Relaxed structures: La2RuPd

In La2RuPd, every Ru atom was replaced by Ni or Rh. Each began in the structure of La2RuPd, and the atoms and the lattice relaxed within its symmetry.

La2RuPd (P4/mmm), relaxed in PBEsol (our DFT code):
{"group": "P4/mmm", "cell": {"a": 3.508, "c": 7.321}, "sites": [["La", "2g", 0, 0, 0.2386], ["Pd", "1d", 0.5, 0.5, 0.5], ["Ru", "1c", 0.5, 0.5, 0]]}

La2RuPd (P4/mmm), relaxed in LDA (VASP):
{"group": "P4/mmm", "cell": {"a": 3.476, "c": 7.259}, "sites": [["La", "2g", 0, 0, 0.239], ["Pd", "1d", 0.5, 0.5, 0.5], ["Ru", "1c", 0.5, 0.5, 0]]}

La2RuPd (P4/mmm), relaxed in mBEEF (VASP):
{"group": "P4/mmm", "cell": {"a": 3.536, "c": 7.39}, "sites": [["La", "2g", 0, 0, 0.2373], ["Pd", "1d", 0.5, 0.5, 0.5], ["Ru", "1c", 0.5, 0.5, 0]]}

La2NiPd (P4/mmm), unstable to distortion according to a learned potential, relaxed in PBEsol (our DFT code):
{"group": "P4/mmm", "cell": {"a": 3.532, "c": 7.146}, "sites": [["La", "2g", 0, 0, 0.238], ["Ni", "1c", 0.5, 0.5, 0], ["Pd", "1d", 0.5, 0.5, 0.5]]}

La2NiPd (P4/mmm), unstable to distortion according to a learned potential, relaxed in LDA (VASP):
{"group": "P4/mmm", "cell": {"a": 3.492, "c": 7.066}, "sites": [["La", "2g", 0, 0, 0.2367], ["Ni", "1c", 0.5, 0.5, 0], ["Pd", "1d", 0.5, 0.5, 0.5]]}

La2NiPd (P4/mmm), unstable to distortion according to a learned potential, relaxed in mBEEF (VASP):
{"group": "P4/mmm", "cell": {"a": 3.567, "c": 7.224}, "sites": [["La", "2g", 0, 0, 0.2389], ["Ni", "1c", 0.5, 0.5, 0], ["Pd", "1d", 0.5, 0.5, 0.5]]}

La2RhPd (P4/mmm), relaxed in PBEsol (our DFT code):
{"group": "P4/mmm", "cell": {"a": 3.577, "c": 7.123}, "sites": [["La", "2g", 0, 0, 0.2398], ["Pd", "1d", 0.5, 0.5, 0.5], ["Rh", "1c", 0.5, 0.5, 0]]}

La2RhPd (P4/mmm), relaxed in LDA (VASP):
{"group": "P4/mmm", "cell": {"a": 3.544, "c": 7.053}, "sites": [["La", "2g", 0, 0, 0.2398], ["Pd", "1d", 0.5, 0.5, 0.5], ["Rh", "1c", 0.5, 0.5, 0]]}

La2RhPd (P4/mmm), relaxed in mBEEF (VASP):
{"group": "P4/mmm", "cell": {"a": 3.608, "c": 7.194}, "sites": [["La", "2g", 0, 0, 0.239], ["Pd", "1d", 0.5, 0.5, 0.5], ["Rh", "1c", 0.5, 0.5, 0]]}
